Relaxed structures: CdZnS2

Films of CdZnS2 with (11-20) faces were cut to different thicknesses. Each has the bulk's composition, and bare surfaces. Indices refer to the conventional cell of the ordered crystal (P3m1). The in-plane lattice was held at the bulk's, and all atoms relaxed.

CdZnS2 (P3m1), relaxed in LDA (CP2K):
{"group": "P3m1", "cell": {"a": 3.9, "c": 6.501}, "sites": [["Cd", "1c", "2/3", "1/3", 0.4918], ["S", "1a", 0, 0, 0.6481], ["S", "1c", "2/3", "1/3", 0.1072], ["Zn", "1a", 0, 0, 0.001]]}

The (11-20) surface of CdZnS2 (P3m1), 3.9 Å film, relaxed in r2SCAN (VASP):
8
Lattice="6.5798 0 0 0 6.8687 0 0 0 14.97" pbc="T T F"
S 2.221 3.439 6.216
S 5.753 5.714 6.508
Zn 0.165 3.762 7.087
Cd 3.388 5.401 7.158
Cd 3.388 1.967 7.812
Zn 0.165 0.328 7.883
S 5.753 2.28 8.462
S 2.221 0.005 8.754

The (11-20) surface of CdZnS2 (P3m1), 3.9 Å film, relaxed in LDA (CP2K):
8
Lattice="6.5009 0 0 0 6.7556 0 0 0 14.97" pbc="T T F"
S 2.193 3.411 6.211
S 5.682 5.598 6.503
Zn 0.162 3.676 7.1
Cd 3.352 5.33 7.191
Cd 3.352 1.952 7.779
Zn 0.162 0.298 7.87
S 5.682 2.22 8.467
S 2.193 0.034 8.759

The (11-20) surface of CdZnS2 (P3m1), 5.9 Å film, relaxed in r2SCAN (VASP):
12
Lattice="6.5798 0 0 0 6.8687 0 0 0 16.94" pbc="T T F"
S 2.264 3.277 6.27
S 5.844 5.824 6.478
Cd 3.444 5.376 6.74
Zn 0.185 3.812 6.934
Zn 6.485 0.013 8.47
Cd 3.15 2.328 8.47
S 5.774 2.344 8.47
S 2.281 6.817 8.47
Zn 0.185 3.812 10.006
Cd 3.444 5.376 10.2
S 5.844 5.824 10.462
S 2.264 3.277 10.67

The (11-20) surface of CdZnS2 (P3m1), 5.9 Å film, relaxed in LDA (CP2K):
12
Lattice="6.5009 0 0 0 6.7556 0 0 0 16.94" pbc="T T F"
S 2.239 3.218 6.289
S 5.774 5.728 6.5
Cd 3.404 5.287 6.798
Zn 0.183 3.74 6.968
Zn 6.398 0.002 8.47
Cd 3.132 2.319 8.47
S 5.704 2.283 8.47
S 2.236 6.738 8.47
Zn 0.183 3.74 9.972
Cd 3.404 5.287 10.142
S 5.774 5.728 10.44
S 2.239 3.218 10.651

The (11-20) surface of CdZnS2 (P3m1), 7.9 Å film, relaxed in r2SCAN (VASP):
16
Lattice="6.5798 0 0 0 6.8687 0 0 0 18.91" pbc="T T F"
S 2.265 3.337 6.164
S 5.848 5.777 6.521
Cd 3.448 5.377 6.858
Zn 0.229 3.785 7.01
Cd 3.232 2.308 8.241
Zn 6.515 0.018 8.427
S 5.802 2.315 8.484
S 2.295 6.849 8.525
S 2.295 3.415 10.385
S 5.802 5.749 10.426
Zn 6.515 3.452 10.483
Cd 3.232 5.742 10.669
Zn 0.229 0.35 11.9
Cd 3.448 1.942 12.052
S 5.848 2.342 12.389
S 2.265 6.771 12.746

The (11-20) surface of CdZnS2 (P3m1), 7.9 Å film, relaxed in LDA (CP2K):
16
Lattice="6.5009 0 0 0 6.7556 0 0 0 18.91" pbc="T T F"
S 2.238 3.272 6.192
S 5.777 5.686 6.567
Cd 3.411 5.27 6.932
Zn 0.23 3.718 7.047
Cd 3.202 2.289 8.258
Zn 6.434 0.019 8.456
S 5.731 2.269 8.5
S 2.258 6.752 8.545
S 2.258 3.374 10.365
S 5.731 5.647 10.41
Zn 6.434 3.396 10.454
Cd 3.202 5.667 10.652
Zn 0.23 0.34 11.863
Cd 3.411 1.892 11.978
S 5.777 2.308 12.343
S 2.238 6.65 12.718
